Relaxed structures: Al3NP2

One point defect at a time was put into Al3NP2: P-on-Al antisite (site 2 of 3); N-on-P antisite (site 1 of 3). The perfect cell has 48 atoms. Its lattice was held, and the atoms relaxed.

A neutral P-on-Al antisite (site 2 of 3) in Al3NP2 (P-4m2), 48-atom cell, relaxed in r2SCAN:
48
Lattice="0 7.2604 0 -7.2604 0 0 3.6302 3.6302 15.0459" pbc="T T T"
P -5.466 1.815 0.001
P -1.795 1.815 0.001
Al -5.448 3.624 1.453
Al -1.812 3.624 1.453
Al -5.448 7.267 1.453
Al -1.812 7.267 1.453
P -3.63 3.634 2.869
P 0 3.642 2.884
P 0 7.249 2.884
P -3.63 7.256 2.869
Al -3.63 1.815 4.327
Al 0 1.815 4.345
Al -3.63 5.445 4.333
Al 0 5.445 4.355
N -5.433 1.815 5.203
N -1.828 1.815 5.203
N -5.435 5.445 5.204
N -1.825 5.445 5.204
Al -5.441 3.632 6.091
Al -1.82 3.632 6.091
Al -5.441 7.259 6.091
Al -1.82 7.259 6.091
P -3.63 3.64 7.54
P 0 3.642 7.513
P 0 7.249 7.513
P -3.63 7.251 7.54
Al 0 9.076 8.922
Al -3.63 5.445 8.986
Al 0 5.445 8.97
Al -3.63 9.076 8.95
N -1.8 9.076 9.837
N 1.8 9.076 9.837
N -1.79 5.445 9.876
N 1.79 5.445 9.876
Al -1.799 3.611 10.693
Al 1.799 3.611 10.693
Al -1.799 7.279 10.693
Al 1.799 7.279 10.693
P -3.63 3.647 12.125
P -3.63 7.244 12.125
P 0 3.577 12.227
P 0 7.313 12.227
Al -3.63 9.076 13.502
Al -3.63 5.445 13.577
Al 0 5.445 13.659
P 0 9.076 13.653
P -1.845 9.076 15.01
P 1.845 9.076 15.01

A neutral P-on-Al antisite (site 2 of 3) in Al3NP2 (P-4m2), 48-atom cell, relaxed in PBEsol:
48
Lattice="0 7.273 0 -7.273 0 0 3.6365 3.6365 14.9202" pbc="T T T"
P -5.489 1.818 0.013
P -1.784 1.818 0.013
Al -5.454 3.638 1.445
Al -1.819 3.638 1.445
Al -5.454 7.271 1.445
Al -1.819 7.271 1.445
P -3.636 3.647 2.856
P 0 3.663 2.866
P 0 7.247 2.866
P -3.636 7.262 2.856
Al -3.636 1.818 4.307
Al 0 1.818 4.32
Al -3.636 5.455 4.329
Al 0 5.455 4.359
N -5.442 1.818 5.159
N -1.831 1.818 5.159
N -5.442 5.455 5.175
N -1.831 5.455 5.175
Al -5.443 3.635 6.03
Al -1.83 3.635 6.03
Al -5.443 7.275 6.03
Al -1.83 7.275 6.03
P 0 3.643 7.442
P 0 7.266 7.442
P -3.636 3.644 7.491
P -3.636 7.266 7.491
Al -3.636 5.455 8.933
Al 0 5.455 8.881
Al -3.636 9.091 8.902
Al 0 9.091 8.853
N -1.777 5.455 9.789
N 1.777 5.455 9.789
N -1.791 9.091 9.757
N 1.791 9.091 9.757
Al -1.795 3.62 10.58
Al 1.795 3.62 10.58
Al -1.795 7.289 10.58
Al 1.795 7.289 10.58
P -3.636 3.659 12
P -3.636 7.251 12
P 0 3.602 12.141
P 0 7.307 12.141
Al -3.636 9.091 13.362
Al -3.636 5.455 13.453
P 0 9.091 13.509
Al 0 5.455 13.579
P -1.829 9.091 14.852
P 1.829 9.091 14.852

A neutral N-on-P antisite (site 1 of 3) in Al3NP2 (P-4m2), 48-atom cell, relaxed in r2SCAN:
48
Lattice="0 7.2604 0 -7.2604 0 0 3.6302 3.6302 15.0459" pbc="T T T"
Al -5.398 7.26 1.334
Al -1.862 7.26 1.334
Al -5.451 3.63 1.399
Al -1.809 3.63 1.399
P -3.63 3.63 2.842
P -3.63 7.26 2.838
P 0 7.26 2.771
P 0 3.63 2.851
Al -3.63 1.817 4.287
Al 0 1.805 4.286
Al -3.63 5.443 4.287
Al 0 5.456 4.286
N -5.432 1.817 5.203
N -1.828 1.817 5.203
N -5.432 5.443 5.203
N -1.828 5.443 5.203
Al -5.424 3.63 6.14
Al -1.837 3.63 6.14
Al -5.43 7.26 6.113
Al -1.831 7.26 6.113
P 0 7.26 7.516
P 0 3.63 7.553
P -3.63 7.26 7.574
P -3.63 3.63 7.672
Al 0 5.462 8.976
Al 0 9.059 8.976
Al -3.63 5.509 9.088
Al -3.63 9.012 9.088
N -1.741 5.499 9.957
N 1.741 5.499 9.957
N -1.741 9.022 9.957
N 1.741 9.022 9.957
Al -1.768 3.63 10.753
Al 1.768 3.63 10.753
Al -1.615 7.26 10.941
Al 1.615 7.26 10.941
P -3.63 3.63 12.135
N 0 7.26 12.133
P 0 3.63 12.216
P -3.63 7.26 12.164
Al 0 5.705 13.35
Al 0 8.816 13.35
Al -3.63 5.443 13.597
Al -3.63 9.077 13.597
P -1.748 5.483 14.941
P 1.748 5.483 14.941
P -1.748 9.037 14.941
P 1.748 9.037 14.941

A neutral N-on-P antisite (site 1 of 3) in Al3NP2 (P-4m2), 48-atom cell, relaxed in PBEsol:
48
Lattice="0 7.273 0 -7.273 0 0 3.6365 3.6365 14.9202" pbc="T T T"
Al -5.407 7.273 1.327
Al -1.866 7.273 1.327
Al -5.465 3.636 1.395
Al -1.808 3.636 1.395
P -3.636 3.636 2.828
P 0 3.636 2.847
P -3.636 7.273 2.829
P 0 7.273 2.761
Al -3.636 1.822 4.273
Al 0 1.807 4.28
Al -3.636 5.451 4.273
Al 0 5.466 4.28
N -5.439 1.822 5.167
N -1.834 1.822 5.167
N -5.439 5.451 5.167
N -1.834 5.451 5.167
Al -5.425 3.636 6.084
Al -1.848 3.636 6.084
Al -5.433 7.273 6.052
Al -1.84 7.273 6.052
P 0 7.273 7.443
P 0 3.636 7.486
P -3.636 7.273 7.515
P -3.636 3.636 7.63
Al 0 5.472 8.903
Al 0 9.074 8.903
Al -3.636 5.525 9.039
Al -3.636 9.021 9.039
N -1.741 5.513 9.872
N 1.741 5.513 9.872
N -1.741 9.033 9.872
N 1.741 9.033 9.872
Al -1.766 3.636 10.632
Al 1.766 3.636 10.632
Al -1.611 7.273 10.831
Al 1.611 7.273 10.831
P -3.636 3.636 12.008
P -3.636 7.273 12.039
N 0 7.273 12.015
P 0 3.636 12.106
Al 0 5.72 13.222
Al 0 8.826 13.222
Al -3.636 5.451 13.473
Al -3.636 9.095 13.473
P -1.746 5.494 14.811
P 1.746 5.494 14.811
P -1.746 9.052 14.811
P 1.746 9.052 14.811
